Relaxed structures: PdAgTl2Cl6

One point defect at a time was put into PdAgTl2Cl6: Ag vacancy; Tl-on-Ag antisite; Tl vacancy. The perfect cell has 40 atoms. Its lattice was held, and the atoms relaxed.

A neutral Ag vacancy in PdAgTl2Cl6 (Fm-3m), 40-atom cell, relaxed in r2SCAN:
{"group": "Pm-3m", "cell": {"a": 10.007}, "sites": [["Ag", "3c", 0, 0.5, 0.5], ["Cl", "6e", 0, 0, 0.2677], ["Cl", "6f", 0.2615, 0.5, 0.5], ["Cl", "12h", 0, 0.2444, 0.5], ["Pd", "1b", 0.5, 0.5, 0.5], ["Pd", "3d", 0, 0, 0.5], ["Tl", "8g", 0.2434, 0.2434, 0.2434]]}

A neutral Ag vacancy in PdAgTl2Cl6 (Fm-3m), 40-atom cell, relaxed in PBEsol:
{"group": "Pm-3m", "cell": {"a": 9.866}, "sites": [["Ag", "3c", 0, 0.5, 0.5], ["Cl", "6e", 0, 0, 0.266], ["Cl", "6f", 0.2603, 0.5, 0.5], ["Cl", "12h", 0, 0.2448, 0.5], ["Pd", "1b", 0.5, 0.5, 0.5], ["Pd", "3d", 0, 0, 0.5], ["Tl", "8g", 0.2426, 0.2426, 0.2426]]}

A neutral Tl-on-Ag antisite in PdAgTl2Cl6 (Fm-3m), 40-atom cell, relaxed in r2SCAN:
{"group": "Pm-3m", "cell": {"a": 10.007}, "sites": [["Ag", "3c", 0, 0.5, 0.5], ["Cl", "6e", 0, 0, 0.2626], ["Cl", "6f", 0.2576, 0.5, 0.5], ["Cl", "12h", 0, 0.2424, 0.5], ["Pd", "1b", 0.5, 0.5, 0.5], ["Pd", "3d", 0, 0, 0.5], ["Tl", "1a", 0, 0, 0], ["Tl", "8g", 0.256, 0.256, 0.256]]}

A neutral Tl-on-Ag antisite in PdAgTl2Cl6 (Fm-3m), 40-atom cell, relaxed in PBEsol:
{"group": "Pm-3m", "cell": {"a": 9.866}, "sites": [["Ag", "3c", 0, 0.5, 0.5], ["Cl", "6e", 0, 0, 0.2641], ["Cl", "6f", 0.2573, 0.5, 0.5], ["Cl", "12h", 0, 0.2439, 0.5], ["Pd", "1b", 0.5, 0.5, 0.5], ["Pd", "3d", 0, 0, 0.5], ["Tl", "1a", 0, 0, 0], ["Tl", "8g", 0.2565, 0.2565, 0.2565]]}

A neutral Tl vacancy in PdAgTl2Cl6 (Fm-3m), 40-atom cell, relaxed in r2SCAN:
{"group": "P-43m", "cell": {"a": 10.007}, "sites": [["Ag", "4e", 0.2542, 0.2542, 0.2542], ["Cl", "12i", 0.0072, 0.2477, 0.7523], ["Cl", "12i", 0.2438, 0.2438, 0.512], ["Pd", "4e", 0.2479, 0.2479, 0.7521], ["Tl", "1a", 0, 0, 0], ["Tl", "3c", 0, 0.5, 0.5], ["Tl", "3d", 0, 0, 0.5]]}

A neutral Tl vacancy in PdAgTl2Cl6 (Fm-3m), 40-atom cell, relaxed in PBEsol:
{"group": "P-43m", "cell": {"a": 9.866}, "sites": [["Ag", "4e", 0.2543, 0.2543, 0.2543], ["Cl", "12i", 0.006, 0.2473, 0.7527], ["Cl", "12i", 0.2423, 0.2423, 0.5111], ["Pd", "4e", 0.2476, 0.2476, 0.7524], ["Tl", "1a", 0, 0, 0], ["Tl", "3c", 0, 0.5, 0.5], ["Tl", "3d", 0, 0, 0.5]]}
